Relaxed structures: Li2Sn2Se3

In Li2Sn2Se3, one Sn atom in 10 was replaced by Ga or Pb. All runs used one cell of 35 atoms, in which the atoms and the lattice relaxed.

Li2Sn2Se3 (P-1), relaxed in r2SCAN:
{"group": "P-1", "cell": {"a": 4.294, "b": 6.738, "c": 7.098, "alpha": 63.66, "beta": 72.43, "gamma": 89.99}, "sites": [["Li", "2i", 0.1955, 0.0623, 0.6092], ["Se", "1a", 0, 0, 0], ["Se", "2i", 0.2213, 0.706, 0.5577], ["Sn", "2i", 0.4081, 0.6521, 0.1835]]}

Li2Sn2Se3 (P-1), relaxed in r2SCAN+rVV10+SOC:
{"group": "P-1", "cell": {"a": 4.279, "b": 6.686, "c": 6.889, "alpha": 115.7, "beta": 108.03, "gamma": 90.01}, "sites": [["Li", "2i", 0.2007, 0.07, 0.4012], ["Se", "1a", 0, 0, 0], ["Se", "2i", 0.2175, 0.7018, 0.4346], ["Sn", "2i", 0.413, 0.6533, 0.8265]]}

Li2Sn2Se3 (P-1), relaxed in HSE06:
{"group": "P-1", "cell": {"a": 4.287, "b": 6.728, "c": 7.159, "alpha": 63.52, "beta": 72.58, "gamma": 89.99}, "sites": [["Li", "2i", 0.1938, 0.0603, 0.6125], ["Se", "1a", 0, 0, 0], ["Se", "2i", 0.2227, 0.7074, 0.5548], ["Sn", "2i", 0.4065, 0.6516, 0.1872]]}

Ga substituting for Sn in Li2Sn2Se3 (P-1), 1 in 10, relaxed in r2SCAN:
35
Lattice="-6.7064 6.3978 -0.0294 -3.6506 -6.3838 -5.9688 -3.0285 -8.5165 5.9435" pbc="T T T"
Se -7.498 -2.186 -4.232
Sn -10.2 -2.147 -3.945
Sn -3.481 -4.389 -3.825
Sn -6.876 -4.201 -2.244
Sn -6.819 -8.527 -1.979
Ga -6.846 0.08 -2.029
Se -9.532 -8.538 -1.787
Se -9.549 -4.201 -1.789
Se -9.518 0.002 -1.84
Se -2.825 -2.121 -1.736
Li -9.163 -6.35 -0.469
Li -9.156 -10.675 -0.446
Li -2.44 -4.28 -0.414
Li -9.102 -2.104 -0.411
Li -2.379 0.006 -0.351
Se -6.726 -10.651 -0.041
Se -13.317 -8.497 -0.016
Se -6.74 -6.429 0.021
Se -6.645 -2.072 -0.015
Se -6.712 2.101 -0.043
Li -4.29 -6.39 0.308
Li -10.997 -4.236 0.328
Li -4.279 2.113 0.32
Li -10.873 -8.522 0.415
Li -4.202 -2.114 0.417
Se -3.878 -8.53 1.747
Se -10.531 -6.335 1.72
Se -3.845 -4.291 1.735
Se -3.851 0.052 1.766
Sn -6.539 -4.145 1.999
Sn -6.575 0.031 1.958
Sn -6.609 -8.459 2.153
Sn -9.9 -4.265 3.715
Sn -3.169 -6.339 3.867
Se -5.874 -6.435 4.157

Ga substituting for Sn in Li2Sn2Se3 (P-1), 1 in 10, relaxed in PBEsol:
35
Lattice="-6.4629 6.3391 -0.0358 -3.5247 -6.3258 -5.903 -2.9166 -8.4425 5.877" pbc="T T T"
Se -7.176 -2.123 -4.131
Sn -9.897 -2.129 -3.904
Sn -3.431 -4.295 -3.805
Sn -6.536 -4.176 -2.124
Ga -6.539 0.036 -2.073
Sn -6.508 -8.447 -2.036
Se -9.209 -0.002 -1.857
Se -9.238 -8.442 -1.817
Se -9.257 -4.181 -1.816
Se -2.776 -2.11 -1.781
Li -8.866 -10.562 -0.482
Li -8.886 -6.303 -0.504
Li -2.381 -4.245 -0.459
Li -8.833 -2.082 -0.457
Li -2.365 0.01 -0.426
Se -12.86 -8.437 -0.059
Se -6.419 -2.065 -0.051
Se -6.445 2.087 -0.069
Se -6.476 -10.538 -0.011
Se -6.496 -6.334 -0.002
Li -10.46 -8.443 0.439
Li -4.086 -6.332 0.361
Li -10.54 -4.202 0.391
Li -4.024 -2.102 0.433
Li -4.056 2.112 0.408
Se -10.102 -6.306 1.733
Se -3.704 -8.427 1.776
Se -3.655 -4.232 1.754
Se -3.653 0.02 1.777
Sn -6.382 -4.15 1.973
Sn -6.386 0.02 1.976
Sn -6.476 -8.431 2.115
Sn -9.44 -4.242 3.73
Sn -2.999 -6.329 3.81
Se -5.718 -6.345 4.077

Ga substituting for Sn in Li2Sn2Se3 (P-1), 1 in 10, relaxed in r2SCAN+rVV10+SOC:
35
Lattice="-6.5099 6.3686 -0.0267 -3.5431 -6.3564 -5.9427 -2.9445 -8.4802 5.921" pbc="T T T"
Se -7.241 -2.17 -4.186
Sn -9.948 -2.133 -3.906
Sn -3.434 -4.342 -3.837
Sn -6.609 -4.189 -2.184
Sn -6.575 -8.486 -1.985
Ga -6.575 0.066 -2.037
Se -9.255 -0.009 -1.853
Se -9.293 -8.498 -1.799
Se -9.308 -4.184 -1.8
Se -2.778 -2.106 -1.756
Li -8.933 -10.627 -0.476
Li -8.949 -6.326 -0.503
Li -2.409 -4.266 -0.458
Li -8.872 -2.093 -0.432
Li -2.353 0.009 -0.387
Se -6.512 2.084 -0.057
Se -6.534 -10.598 -0.014
Se -12.932 -8.458 -0.027
Se -6.554 -6.391 0.014
Se -6.448 -2.066 -0.031
Li -4.131 -6.367 0.343
Li -10.636 -4.211 0.376
Li -4.113 2.107 0.373
Li -10.519 -8.487 0.461
Li -4.041 -2.108 0.452
Se -10.192 -6.309 1.735
Se -3.699 -4.27 1.744
Se -3.74 -8.478 1.774
Se -3.703 0.039 1.785
Sn -6.403 -4.146 1.985
Sn -6.434 0.03 1.952
Sn -6.505 -8.451 2.16
Sn -9.548 -4.25 3.73
Sn -3.031 -6.34 3.85
Se -5.747 -6.398 4.125

Pb substituting for Sn in Li2Sn2Se3 (P-1), 1 in 10, relaxed in r2SCAN (doubtful: the cells may differ in a second way, such as a distortion that only some of them made, so their differences needn't come from the stated change):
35
Lattice="-6.7915 6.5409 0.0265 -3.6362 -6.5162 -5.946 -3.1004 -8.6899 5.968" pbc="T T T"
Se -7.555 -2.097 -4.216
Sn -3.486 -4.524 -3.83
Sn -10.24 -2.286 -3.811
Sn -6.885 -8.826 -2.067
Sn -6.92 -4.481 -2.066
Pb -6.859 -0.047 -2.081
Se -9.59 -8.609 -1.714
Se -9.605 -4.243 -1.697
Se -2.86 -2.106 -1.742
Se -9.682 0.1 -1.718
Li -9.19 -10.834 -0.358
Li -2.452 -4.313 -0.363
Li -2.467 0.043 -0.369
Li -9.225 -6.466 -0.348
Li -9.211 -2.098 -0.344
Se -6.748 -15.15 0.017
Se -6.73 -10.752 0.004
Se -6.779 -6.426 0.026
Se -6.787 2.299 0.018
Se -6.761 -2.111 0.079
Li -11.083 -8.649 0.395
Li -4.332 -6.467 0.375
Li -11.068 -4.288 0.429
Li -4.307 -2.138 0.406
Li -4.328 2.229 0.395
Se -3.921 -8.595 1.746
Se -10.684 -6.441 1.777
Se -3.909 -4.277 1.77
Se -3.934 0.093 1.759
Sn -6.597 -8.841 2.075
Sn -6.615 -4.472 2.092
Sn -6.62 -0.187 2.136
Sn -3.28 -6.668 3.873
Sn -10.042 -4.432 3.96
Se -5.964 -6.453 4.239

Pb substituting for Sn in Li2Sn2Se3 (P-1), 1 in 10, relaxed in PBEsol:
35
Lattice="-6.5055 6.4054 0.0203 -3.503 -6.3962 -5.9124 -2.9877 -8.5339 5.9392" pbc="T T T"
Se -7.198 -2.138 -4.128
Sn -3.429 -4.276 -3.83
Sn -9.933 -2.103 -3.817
Pb -6.508 0.012 -2.052
Sn -6.562 -8.531 -2.037
Sn -6.571 -4.259 -2.038
Se -9.295 -8.531 -1.756
Se -9.297 -4.256 -1.757
Se -2.809 -2.142 -1.771
Se -9.35 0.023 -1.76
Li -8.891 -10.665 -0.401
Li -8.919 -6.392 -0.416
Li -2.403 -4.272 -0.415
Li -8.91 -2.106 -0.419
Li -2.409 -0.004 -0.427
Se -6.48 -10.645 0.016
Se -6.518 -6.406 0.029
Se -0.002 -0.002 0.002
Se -6.508 -2.167 0.055
Se -6.504 2.174 0.053
Li -4.111 -6.391 0.434
Li -10.588 -8.529 0.465
Li -10.577 -4.252 0.466
Li -4.095 -2.143 0.458
Li -4.091 2.136 0.451
Se -3.69 -8.518 1.794
Se -10.199 -6.377 1.799
Se -3.701 -4.277 1.808
Se -3.704 0.002 1.793
Sn -6.396 -8.537 2.036
Sn -6.431 -4.278 2.102
Sn -6.424 0.001 2.093
Sn -3.069 -6.4 3.871
Sn -9.572 -4.268 3.927
Se -5.791 -6.404 4.171

Pb substituting for Sn in Li2Sn2Se3 (P-1), 1 in 10, relaxed in r2SCAN+rVV10+SOC (doubtful: the cells may differ in a second way, such as a distortion that only some of them made, so their differences needn't come from the stated change):
35
Lattice="-6.5591 6.4686 0.0358 -3.5125 -6.4534 -5.9449 -3.0141 -8.6058 5.9783" pbc="T T T"
Se -7.252 -2.114 -4.169
Sn -3.421 -4.415 -3.843
Sn -9.962 -2.215 -3.821
Sn -6.609 -8.698 -2.043
Sn -6.638 -4.39 -2.048
Pb -6.563 -0.036 -2.042
Se -2.811 -2.116 -1.764
Se -9.33 -8.558 -1.729
Se -9.34 -4.238 -1.721
Se -9.394 0.073 -1.733
Li -8.94 -10.738 -0.382
Li -8.974 -6.417 -0.386
Li -2.419 -4.277 -0.403
Li -8.96 -2.094 -0.386
Li -2.429 0.025 -0.414
Se -6.534 -15.025 0.035
Se -6.513 -10.681 0.016
Se -6.559 -6.409 0.036
Se -6.548 -2.132 0.085
Se -6.56 2.244 0.05
Li -4.142 -6.414 0.428
Li -4.135 2.187 0.445
Li -10.669 -8.577 0.471
Li -10.652 -4.26 0.489
Li -4.123 -2.134 0.455
Se -3.745 -8.539 1.782
Se -10.289 -6.397 1.816
Se -3.742 -4.267 1.805
Se -3.759 0.057 1.791
Sn -6.438 -8.693 2.046
Sn -6.461 -4.392 2.101
Sn -6.464 -0.124 2.122
Sn -3.12 -6.557 3.903
Sn -9.665 -4.365 3.991
Se -5.823 -6.414 4.227

Pb substituting for Sn in Li2Sn2Se3 (P-1), 1 in 10, relaxed in HSE06 (doubtful: the cells may differ in a second way, such as a distortion that only some of them made, so their differences needn't come from the stated change):
35
Lattice="-6.8608 6.5081 0.0144 -3.6939 -6.4939 -5.9399 -3.1298 -8.6548 5.9441" pbc="T T T"
Se -7.666 -2.103 -4.229
Sn -3.506 -4.487 -3.823
Sn -10.339 -2.27 -3.82
Sn -7.002 -8.788 -2.083
Sn -7.028 -4.464 -2.084
Pb -6.975 -0.046 -2.094
Se -9.693 -8.585 -1.725
Se -9.699 -4.24 -1.705
Se -2.878 -2.107 -1.735
Se -9.775 0.089 -1.724
Li -9.282 -10.803 -0.362
Li -9.31 -6.454 -0.351
Li -2.476 0.034 -0.358
Li -2.463 -4.302 -0.35
Li -9.294 -2.105 -0.344
Se -6.837 -15.095 0.002
Se -6.815 -10.718 -0.011
Se -6.856 -6.411 0.01
Se -6.861 2.28 0.009
Se -6.836 -2.11 0.065
Li -4.401 -6.451 0.348
Li -11.231 -8.625 0.353
Li -11.214 -4.285 0.385
Li -4.376 -2.141 0.376
Li -4.393 2.21 0.369
Se -3.98 -8.571 1.725
Se -10.817 -6.429 1.739
Se -3.97 -4.269 1.748
Se -3.99 0.081 1.737
Sn -6.646 -8.789 2.055
Sn -6.664 -4.442 2.073
Sn -6.664 -0.17 2.123
Sn -3.34 -6.63 3.851
Sn -10.174 -4.408 3.93
Se -6.011 -6.435 4.221
